Relaxed structures: Na2NiPbO4

In Na2NiPbO4, every Na atom was replaced by Li, K, Rb or Ag. Each began in the structure of Na2NiPbO4, and the atoms and the lattice relaxed within its symmetry.

Na2NiPbO4 (P2/m), spin-polarized, relaxed in PBEsol:
{"group": "P2/m", "cell": {"a": 5.449, "b": 3.235, "c": 5.673, "beta": 108.22}, "sites": [["Na", "1a", 0, 0, 0], ["Na", "1e", 0.5, 0.5, 0], ["Ni", "1g", 0.5, 0, 0.5], ["O", "2m", 0.2543, 0, 0.7185], ["O", "2n", 0.2739, 0.5, 0.2974], ["Pb", "1f", 0, 0.5, 0.5]]}

Na2NiPbO4 (P2/m), spin-polarized, relaxed in HSE06:
{"group": "P2/m", "cell": {"a": 5.431, "b": 3.229, "c": 5.7, "beta": 108.02}, "sites": [["Na", "1a", 0, 0, 0], ["Na", "1e", 0.5, 0.5, 0], ["Ni", "1g", 0.5, 0, 0.5], ["O", "2m", 0.2453, 0, 0.717], ["O", "2n", 0.2656, 0.5, 0.2969], ["Pb", "1f", 0, 0.5, 0.5]]}

Na2NiPbO4 (P2/m), spin-polarized, relaxed in HISS:
{"group": "P2/m", "cell": {"a": 5.401, "b": 3.211, "c": 5.671, "beta": 108.02}, "sites": [["Na", "1a", 0, 0, 0], ["Na", "1e", 0.5, 0.5, 0], ["Ni", "1g", 0.5, 0, 0.5], ["O", "2m", 0.2427, 0, 0.7153], ["O", "2n", 0.2641, 0.5, 0.2981], ["Pb", "1f", 0, 0.5, 0.5]]}

Li2NiPbO4 (P2/m), spin-polarized, relaxed in PBEsol:
{"group": "P2/m", "cell": {"a": 5.199, "b": 3.158, "c": 5.303, "beta": 108.78}, "sites": [["Li", "1a", 0, 0, 0], ["Li", "1f", 0, 0.5, 0.5], ["Ni", "1g", 0.5, 0, 0.5], ["O", "2m", 0.252, 0, 0.7401], ["O", "2n", 0.2702, 0.5, 0.2689], ["Pb", "1e", 0.5, 0.5, 0]]}

Li2NiPbO4 (P2/m), spin-polarized, relaxed in HSE06:
{"group": "P2/m", "cell": {"a": 5.212, "b": 3.16, "c": 5.283, "beta": 108.18}, "sites": [["Li", "1a", 0, 0, 0], ["Li", "1f", 0, 0.5, 0.5], ["Ni", "1g", 0.5, 0, 0.5], ["O", "2m", 0.2553, 0, 0.7511], ["O", "2n", 0.2712, 0.5, 0.2641], ["Pb", "1e", 0.5, 0.5, 0]]}

K2NiPbO4 (P2/m), spin-polarized, relaxed in PBEsol:
{"group": "P2/m", "cell": {"a": 5.566, "b": 3.324, "c": 6.24, "beta": 106.99}, "sites": [["K", "1a", 0, 0, 0], ["K", "1e", 0.5, 0.5, 0], ["Ni", "1g", 0.5, 0, 0.5], ["O", "2m", 0.2469, 0, 0.6898], ["O", "2n", 0.2805, 0.5, 0.322], ["Pb", "1f", 0, 0.5, 0.5]]}

K2NiPbO4 (P2/m), spin-polarized, relaxed in HSE06:
{"group": "P2/m", "cell": {"a": 5.555, "b": 3.32, "c": 6.324, "beta": 106.72}, "sites": [["K", "1a", 0, 0, 0], ["K", "1e", 0.5, 0.5, 0], ["Ni", "1g", 0.5, 0, 0.5], ["O", "2m", 0.237, 0, 0.688], ["O", "2n", 0.2713, 0.5, 0.323], ["Pb", "1f", 0, 0.5, 0.5]]}

Rb2NiPbO4 (P2/m), spin-polarized, relaxed in PBEsol:
{"group": "P2/m", "cell": {"a": 5.63, "b": 3.367, "c": 6.501, "beta": 106.46}, "sites": [["Ni", "1g", 0.5, 0, 0.5], ["O", "2m", 0.2438, 0, 0.6783], ["O", "2n", 0.2833, 0.5, 0.3319], ["Pb", "1f", 0, 0.5, 0.5], ["Rb", "1a", 0, 0, 0], ["Rb", "1e", 0.5, 0.5, 0]]}

Rb2NiPbO4 (P2/m), spin-polarized, relaxed in HSE06:
{"group": "P2/m", "cell": {"a": 5.625, "b": 3.365, "c": 6.596, "beta": 106.19}, "sites": [["Ni", "1g", 0.5, 0, 0.5], ["O", "2m", 0.2334, 0, 0.677], ["O", "2n", 0.2734, 0.5, 0.3329], ["Pb", "1f", 0, 0.5, 0.5], ["Rb", "1a", 0, 0, 0], ["Rb", "1e", 0.5, 0.5, 0]]}

Ag2NiPbO4 (P2/m), spin-polarized, not the ground state, relaxed in PBEsol:
{"group": "P2/m", "cell": {"a": 5.468, "b": 3.229, "c": 6.513, "beta": 106.34}, "sites": [["Ag", "1a", 0, 0, 0], ["Ag", "1e", 0.5, 0.5, 0], ["Ni", "1g", 0.5, 0, 0.5], ["O", "2m", 0.139, 0, 0.3273], ["O", "2n", 0.4087, 0.5, 0.6667], ["Pb", "1f", 0, 0.5, 0.5]]}

Ag2NiPbO4 (P2/m), spin-polarized, not the ground state, relaxed in HSE06:
{"group": "P2/m", "cell": {"a": 5.473, "b": 3.279, "c": 6.58, "beta": 107.09}, "sites": [["Ag", "1a", 0, 0, 0], ["Ag", "1e", 0.5, 0.5, 0], ["Ni", "1g", 0.5, 0, 0.5], ["O", "2m", 0.1191, 0, 0.3288], ["O", "2n", 0.3952, 0.5, 0.666], ["Pb", "1f", 0, 0.5, 0.5]]}

Ag2NiPbO4 (P2/m), spin-polarized, not the ground state, relaxed in HISS:
{"group": "P2/m", "cell": {"a": 5.439, "b": 3.259, "c": 6.55, "beta": 107.13}, "sites": [["Ag", "1a", 0, 0, 0], ["Ag", "1e", 0.5, 0.5, 0], ["Ni", "1g", 0.5, 0, 0.5], ["O", "2m", 0.1157, 0, 0.329], ["O", "2n", 0.3923, 0.5, 0.6658], ["Pb", "1f", 0, 0.5, 0.5]]}

Ag2NiPbO4 (P2/m), held on the lattice of Na2NiPbO4, spin-polarized, relaxed in r2SCAN:
{"group": "P2/m", "cell": {"a": 5.441, "b": 3.235, "c": 5.671, "beta": 108.14}, "sites": [["Ag", "1a", 0, 0, 0], ["Ag", "1e", 0.5, 0.5, 0], ["Ni", "1g", 0.5, 0, 0.5], ["O", "2m", 0.2539, 0, 0.7058], ["O", "2n", 0.2805, 0.5, 0.3041], ["Pb", "1f", 0, 0.5, 0.5]]}

Ag2NiPbO4 (P2/m), held on the lattice of Na2NiPbO4, spin-polarized, relaxed in PBEsol:
{"group": "P2/m", "cell": {"a": 5.449, "b": 3.235, "c": 5.674, "beta": 108.22}, "sites": [["Ag", "1a", 0, 0, 0], ["Ag", "1e", 0.5, 0.5, 0], ["Ni", "1g", 0.5, 0, 0.5], ["O", "2m", 0.2663, 0, 0.7044], ["O", "2n", 0.2891, 0.5, 0.3029], ["Pb", "1f", 0, 0.5, 0.5]]}

Ag2NiPbO4 (P2/m), held on the lattice of Na2NiPbO4, spin-polarized, relaxed in HSE06:
{"group": "P2/m", "cell": {"a": 5.431, "b": 3.229, "c": 5.699, "beta": 108.02}, "sites": [["Ag", "1a", 0, 0, 0], ["Ag", "1e", 0.5, 0.5, 0], ["Ni", "1g", 0.5, 0, 0.5], ["O", "2m", 0.2454, 0, 0.7032], ["O", "2n", 0.2749, 0.5, 0.3086], ["Pb", "1f", 0, 0.5, 0.5]]}
